Relaxed structures: SrCaF4

In strained SrCaF4, one Ca atom in 4 was replaced by Ag or In. All runs used one cell of 24 atoms, in which the atoms and the lattice normal to the strained plane relaxed.

SrCaF4 (R-3m), under -1.5% of biaxial strain in the (0001) plane ({111} on the underlying cubic axes), relaxed in PBEsol (Quantum ESPRESSO):
{"group": "R-3m", "cell": {"a": 3.901, "c": 19.544}, "sites": [["Ca", "3a", 0, 0, 0], ["F", "6c", 0, 0, 0.12], ["F", "6c", 0, 0, 0.3717], ["Sr", "3b", 0, 0, 0.5]]}

Ag substituting for Ca in SrCaF4 (R-3m), under -1.5% of biaxial strain in the (0001) plane ({111} on the underlying cubic axes), 1 in 4, spin-polarized, relaxed in PBEsol (Quantum ESPRESSO):
24
Lattice="-3.9015 -6.7575 -0.0402 -3.9015 6.7575 -0.0002 -0.0353 -4.5252 -6.5604" pbc="T T T"
F -1.79 -5.538 -5.883
F -4.017 -2.319 -5.851
F -3.954 -8.948 -5.813
F -5.823 -5.709 -5.813
F -3.88 -4.526 -4.261
F -5.861 -1.097 -4.261
F -2.015 -1.163 -4.199
F -3.909 2.249 -4.113
Sr -1.971 -5.643 -3.303
Sr -3.922 -2.264 -3.303
Sr -0.02 -2.264 -3.283
Sr -1.971 1.115 -3.283
F -3.935 -6.777 -2.494
F -5.829 -3.365 -2.408
F -1.983 -3.432 -2.345
F -3.964 -0.002 -2.346
F -3.827 -2.21 -0.756
F -2.02 1.18 -0.794
F -3.889 4.42 -0.793
F -6.053 1.01 -0.724
Ca -1.954 -3.38 -0.023
Ca -3.904 -0.002 -0.023
Ag -0.003 -0.002 -0.003
Ca -1.954 3.377 -0.003

In substituting for Ca in SrCaF4 (R-3m), under -1.5% of biaxial strain in the (0001) plane ({111} on the underlying cubic axes), 1 in 4, spin-polarized, relaxed in PBEsol (Quantum ESPRESSO) (doubtful):
{"group": "R-3m", "cell": {"a": 7.803, "c": 19.753}, "sites": [["Ca", "9e", 0, 0.5, 0], ["F", "6c", 0, 0, 0.1225], ["F", "6c", 0, 0, 0.3722], ["F", "18h", 0.0006, 0.5003, 0.1199], ["F", "18h", 0.0059, 0.5029, 0.3725], ["In", "3a", 0, 0, 0], ["Sr", "3b", 0, 0, 0.5], ["Sr", "9d", 0, 0.5, 0.5]]}
